Relaxed structures: CoPt2Ni2

Films of CoPt2Ni2 with (11-20) faces were cut to different thicknesses. Each has the bulk's composition, and bare surfaces. The in-plane lattice was held at the bulk's, and all atoms relaxed.

CoPt2Ni2 (R3m), spin-polarized, relaxed in PBEsol:
{"group": "R3m", "cell": {"a": 2.638, "c": 31.458}, "sites": [["Co", "3a", 0, 0, 0.394], ["Ni", "3a", 0, 0, 0.0003], ["Ni", "3a", 0, 0, 0.606], ["Pt", "3a", 0, 0, 0.2053], ["Pt", "3a", 0, 0, 0.7943]]}

The (11-20) surface of CoPt2Ni2 (R3m), 5.3 Å film, spin-polarized, relaxed in PBEsol:
20
Lattice="10.596 -0.0034 0 -0.6553 4.5218 0 0 0 16.9541" pbc="T T F"
Pt 6.028 3.22 6.448
Pt 3.889 1.28 6.451
Ni 8.55 0.489 6.778
Ni -0.309 2.278 6.834
Co 1.39 4.037 6.825
Pt 6.317 0.963 7.727
Pt 3.633 3.554 7.707
Co 1.778 1.749 7.785
Ni 8.164 2.769 7.785
Ni 9.936 4.512 7.789
Ni 8.492 0.508 9.169
Pt 3.961 1.293 9.247
Ni 10.263 2.252 9.165
Pt 5.99 3.224 9.227
Co 1.45 4.01 9.169
Ni 0.019 0.017 10.12
Co 1.717 1.776 10.129
Ni 8.222 2.75 10.176
Pt 6.356 0.959 10.506
Pt 3.561 3.541 10.503

The (11-20) surface of CoPt2Ni2 (R3m), 5.3 Å film, spin-polarized, relaxed in r2SCAN:
20
Lattice="10.7361 0.0084 0 -0.6589 4.5469 0 0 0 16.9541" pbc="T T F"
Pt 3.933 1.277 6.438
Pt 6.129 3.251 6.425
Ni 8.661 0.518 6.714
Ni -0.314 2.293 6.827
Co 1.427 4.079 6.835
Pt 6.425 0.977 7.702
Pt 3.693 3.565 7.703
Co 1.798 1.774 7.758
Ni 8.247 2.761 7.793
Ni 10.058 4.553 7.79
Ni 8.576 0.488 9.161
Ni 10.387 2.28 9.164
Co 1.468 4.048 9.196
Pt 4.022 1.292 9.251
Pt 6.096 3.25 9.252
Ni 0.016 0.02 10.127
Co 1.756 1.806 10.119
Ni 8.331 2.792 10.24
Pt 6.459 0.977 10.529
Pt 3.604 3.551 10.517

The (11-20) surface of CoPt2Ni2 (R3m), 6.6 Å film, spin-polarized, relaxed in PBEsol:
25
Lattice="10.596 -0.0034 0 -0.6553 4.5218 0 0 0 18.2721" pbc="T T F"
Pt 3.859 1.312 6.461
Pt 6.048 3.197 6.474
Ni 8.576 0.456 6.78
Ni -0.308 2.264 6.836
Co 1.355 4.064 6.81
Pt 6.331 0.938 7.696
Pt 3.61 3.585 7.687
Ni 8.202 2.726 7.833
Co 1.736 1.785 7.857
Ni -0.655 4.512 7.892
Ni 8.513 0.512 9.136
Pt 3.937 1.327 9.136
Ni -0.324 2.272 9.136
Pt 6.029 3.201 9.136
Co 1.448 4.02 9.136
Co 1.736 1.785 10.415
Ni 8.202 2.726 10.439
Ni -0.655 4.512 10.38
Pt 6.331 0.938 10.576
Pt 3.61 3.585 10.585
Ni -0.308 2.264 11.436
Ni 8.576 0.456 11.492
Co 1.355 4.064 11.462
Pt 3.859 1.312 11.811
Pt 6.048 3.197 11.798

The (11-20) surface of CoPt2Ni2 (R3m), 6.6 Å film, spin-polarized, relaxed in r2SCAN:
25
Lattice="10.7361 0.0084 0 -0.6589 4.5469 0 0 0 18.2721" pbc="T T F"
Pt 6.166 3.216 6.437
Pt 3.906 1.321 6.45
Ni 8.699 0.461 6.708
Ni -0.316 2.292 6.831
Co 1.378 4.092 6.804
Pt 6.443 0.939 7.66
Pt 3.668 3.61 7.674
Ni 8.296 2.747 7.836
Ni 10.727 0.02 7.894
Co 1.762 1.805 7.862
Ni 8.578 0.525 9.136
Pt 3.987 1.334 9.136
Ni 10.386 2.278 9.136
Pt 6.116 3.218 9.136
Co 1.466 4.038 9.136
Ni 10.727 0.02 10.378
Co 1.762 1.805 10.41
Ni 8.296 2.747 10.436
Pt 6.443 0.939 10.612
Pt 3.668 3.61 10.598
Ni -0.316 2.292 11.441
Co 1.378 4.092 11.468
Ni 8.699 0.461 11.564
Pt 3.906 1.321 11.822
Pt 6.166 3.216 11.835

The (11-20) surface of CoPt2Ni2 (R3m), 7.9 Å film, spin-polarized, relaxed in PBEsol:
30
Lattice="10.596 -0.0034 0 -0.6553 4.5218 0 0 0 19.5901" pbc="T T F"
Pt 3.859 1.303 6.426
Pt 6.046 3.2 6.434
Ni 8.584 0.455 6.809
Co 1.346 4.073 6.844
Ni -0.319 2.27 6.879
Pt 6.332 0.944 7.692
Pt 3.603 3.572 7.68
Co 1.738 1.778 7.854
Ni 8.203 2.73 7.877
Ni -0.653 4.52 7.953
Pt 3.928 1.316 9.113
Pt 6.022 3.209 9.111
Ni 8.533 0.508 9.185
Ni -0.31 2.264 9.201
Co 1.422 4.014 9.187
Ni 0.017 0.003 10.389
Co 1.749 1.753 10.403
Ni 8.205 2.768 10.405
Pt 6.349 0.948 10.479
Pt 3.6 3.577 10.478
Ni -0.326 2.259 11.637
Ni 8.531 0.469 11.713
Co 1.41 4.039 11.736
Pt 3.931 1.312 11.91
Pt 6.005 3.205 11.898
Ni 0.009 0.009 12.711
Co 1.673 1.812 12.746
Ni 8.257 2.716 12.781
Pt 6.374 0.939 13.156
Pt 3.532 3.564 13.164

The (11-20) surface of CoPt2Ni2 (R3m), 7.9 Å film, spin-polarized, relaxed in r2SCAN:
30
Lattice="10.7361 0.0084 0 -0.6589 4.5469 0 0 0 19.5901" pbc="T T F"
Pt 3.936 1.294 6.42
Pt 6.177 3.224 6.425
Ni 8.725 0.498 6.752
Ni -0.312 2.317 6.878
Co 1.376 4.129 6.861
Pt 6.462 0.95 7.688
Pt 3.66 3.582 7.672
Co 1.77 1.797 7.845
Ni 8.297 2.747 7.845
Ni 10.73 0.018 7.97
Pt 3.962 1.303 9.097
Pt 6.094 3.22 9.096
Ni 8.607 0.524 9.167
Ni 10.367 2.295 9.187
Co 1.424 3.998 9.213
Ni 10.697 0.022 10.403
Co 1.754 1.724 10.377
Ni 8.278 2.798 10.423
Pt 6.423 0.947 10.494
Pt 3.633 3.576 10.493
Ni 10.401 2.292 11.62
Ni 8.626 0.473 11.745
Co 1.441 4.07 11.745
Pt 3.989 1.308 11.918
Pt 6.132 3.223 11.902
Ni 0.018 0.043 12.712
Co 1.706 1.856 12.729
Ni 8.396 2.771 12.839
Pt 6.506 0.951 13.165
Pt 3.607 3.568 13.17

The (11-20) surface of CoPt2Ni2 (R3m), 9.2 Å film, spin-polarized, relaxed in PBEsol:
35
Lattice="10.596 -0.0034 0 -0.6553 4.5218 0 0 0 20.9081" pbc="T T F"
Pt 3.837 1.304 6.446
Pt 6.051 3.197 6.455
Ni 8.593 0.45 6.839
Ni -0.323 2.266 6.916
Co 1.328 4.066 6.862
Pt 6.333 0.938 7.675
Pt 3.597 3.58 7.662
Co 1.722 1.789 7.893
Ni 8.211 2.722 7.903
Ni 9.94 4.514 7.992
Pt 3.913 1.319 9.117
Pt 6.036 3.209 9.117
Ni 8.555 0.509 9.224
Co 1.413 4.015 9.185
Ni -0.306 2.265 9.253
Pt 6.356 0.947 10.454
Co 1.73 1.764 10.454
Ni 8.231 2.765 10.454
Pt 3.592 3.582 10.454
Ni -0.622 4.517 10.454
Ni 8.555 0.509 11.684
Ni -0.306 2.265 11.655
Co 1.413 4.015 11.723
Pt 3.913 1.319 11.791
Pt 6.036 3.209 11.791
Ni 9.94 4.514 12.916
Co 1.722 1.789 13.015
Ni 8.211 2.722 13.005
Pt 6.333 0.938 13.233
Pt 3.597 3.58 13.246
Ni -0.323 2.266 13.992
Co 1.328 4.066 14.047
Ni 8.593 0.45 14.069
Pt 3.837 1.304 14.462
Pt 6.051 3.197 14.453

The (11-20) surface of CoPt2Ni2 (R3m), 9.2 Å film, spin-polarized, relaxed in r2SCAN:
35
Lattice="10.7361 0.0084 0 -0.6589 4.5469 0 0 0 20.9081" pbc="T T F"
Pt 3.926 1.302 6.42
Pt 6.192 3.23 6.421
Ni 8.738 0.478 6.744
Ni -0.303 2.325 6.907
Co 1.371 4.131 6.85
Pt 6.467 0.95 7.639
Pt 3.653 3.584 7.638
Co 1.753 1.797 7.87
Ni 8.31 2.748 7.868
Ni 0 0.023 7.984
Pt 3.948 1.304 9.104
Pt 6.119 3.225 9.109
Ni 8.616 0.522 9.184
Co 1.421 3.998 9.208
Ni 10.374 2.294 9.253
Ni 10.708 0.021 10.454
Pt 6.417 0.947 10.454
Co 1.74 1.736 10.454
Ni 8.302 2.788 10.454
Pt 3.634 3.578 10.454
Ni 8.616 0.522 11.724
Ni 10.374 2.294 11.655
Co 1.421 3.998 11.7
Pt 3.948 1.304 11.804
Pt 6.119 3.225 11.799
Ni 0 0.023 12.924
Co 1.753 1.797 13.038
Ni 8.31 2.748 13.04
Pt 6.467 0.95 13.269
Pt 3.653 3.584 13.27
Ni -0.303 2.325 14.001
Co 1.371 4.131 14.058
Ni 8.738 0.478 14.165
Pt 3.926 1.302 14.488
Pt 6.192 3.23 14.487
